Crystal record: WSiC2 (R3m)

The starting structure is that of SiC (F-43m), with half of the Si replaced by W in one ordered arrangement.

Method
Structure relaxed by PBEsol in the program Quantum ESPRESSO. Relaxed separately: the machine-learned potential PET-OMat-S.

Computing times, on virtual CPUs of a shared server
Method | k-points | One run
PBEsol (Quantum ESPRESSO) | 13×13×13 | 1.8 min on 2 CPUs
PET-OMat-S | n/a | under 1 s on 1 CPU
One run is the wall time to compute the 4-atom cell from scratch, at fixed geometry with those k-points, plus any analysis of its bands, orbitals and charges, which differs between methods.

The density of states is a broadened average over interpolated bands, and can be 20% or more from the value at the Fermi level itself. The formation energy's elemental references include diamond-cubic C. The Fermi velocity is from interpolated bands, which at times puts it 10 to 20% too low.

Structure
data_WSiC2
_symmetry_space_group_name_H-M 'R3m'
_symmetry_Int_Tables_number 160
_cell_length_a 3.087
_cell_length_b 3.087
_cell_length_c 16.742
_cell_angle_alpha 90
_cell_angle_beta 90
_cell_angle_gamma 120
loop_
_atom_site_label
_atom_site_fract_x
_atom_site_fract_y
_atom_site_fract_z
C1 0 0 0.007
C2 0 0 0.4897
Si1 0 0 0.3733
W1 0 0 0.8801

Properties
Formation energy (eV/atom): PBEsol gives 0.305, PET-OMat-S gives 0.273
Volume per atom (Å³): PBEsol gives 11.52, PET-OMat-S gives 11.71
Bulk modulus (GPa): PET-OMat-S gives 216
Density of states at E_F (states/eV per atom): PBEsol gives 0.39
Highest phonon at Γ (cm⁻¹): PET-OMat-S gives 759
Mean Fermi velocity (10⁵ m/s): PBEsol gives 3.4

It has no band gap in PBEsol, and the states at the Fermi level are mainly W d.

Stability
At 0 K, PBEsol in the program GPAW finds no imaginary vibration at the zone centre. In PBEsol it is unstable against its elements.